Pb3Zr2SnO9 (Pm)

Pb3Zr2SnO9 was modelled from Pb3Zr2TiO9 (Pm; itself made from PbZrO3 by substitution) by replacing Ti by Sn.

How was it computed?
We optimised the atoms and lattice with plane-wave PBEsol in VASP, keeping the symmetry. We then ran the hybrid HSE06 (VASP) on the result. For comparison we relaxed it with the machine-learned potential MACE-MPA-0.

Computing times, on virtual CPUs of a shared server
Method | k-points | One run
PBEsol (VASP) | 6×6×2 | 3.1 min on 6 CPUs
HSE06 (VASP) | 3×3×1 | 5.5 min on 8 CPUs
MACE-MPA-0 | n/a | under 1 s on 1 CPU
One run is the wall time to compute the 15-atom cell from scratch, at fixed geometry with those k-points, plus any analysis of its bands, orbitals and charges, which differs between methods.

The HSE06 k-mesh misses a band edge, which was reached by a step of 0.55 eV along the PBEsol bands. Spin-orbit coupling is left out of the properties listed below, though the crystal holds Pb.

Where are the atoms?
The crystal is monoclinic (Pm). Its primitive cell in POSCAR format:
Pb3Zr2SnO9
1.0
4.1672 0 -0.0015
0 4.1162 0
-0.2351 0 12.47
O Sn Zr Pb
9 1 2 3
Direct
0.0234 0.5 0.8146
0.5435 0.5 0.9944
0.5486 0 0.8145
0.027 0.5 0.4793
0.5536 0.5 0.6578
0.5595 0 0.4815
0.0298 0.5 0.1419
0.5659 0.5 0.3215
0.5553 0 0.147
0.5202 0.5 0.1614
0.507 0.5 0.8327
0.5075 0.5 0.4969
0.95 0 0.6828
0.9495 0 0.347
0.9802 0 0.0197

What does the calculation predict?
Property | PBEsol | HSE06 | MACE-MPA-0
Band gap (eV) | 2.56 | 3.92 | n/a
Formation energy (eV/atom) | −2.213 | n/a | −2.235
Volume per atom (Å³) | 14.26 | n/a | 14.95
Harmonic-mean electron mass (m_e) | 0.468 | n/a | n/a

In PBEsol the gap is indirect; the valence edge is mainly O p and Pb s; the conduction edge is mainly Pb p and O p. Local-orbital WC in the program SIESTA disagrees on the harmonic-mean electron mass, giving 0.611 m_e.

What is known of its stability?
At 0 K, MACE-MPA-0 finds it unstable, with imaginary vibration at the zone centre (down to 62i cm⁻¹).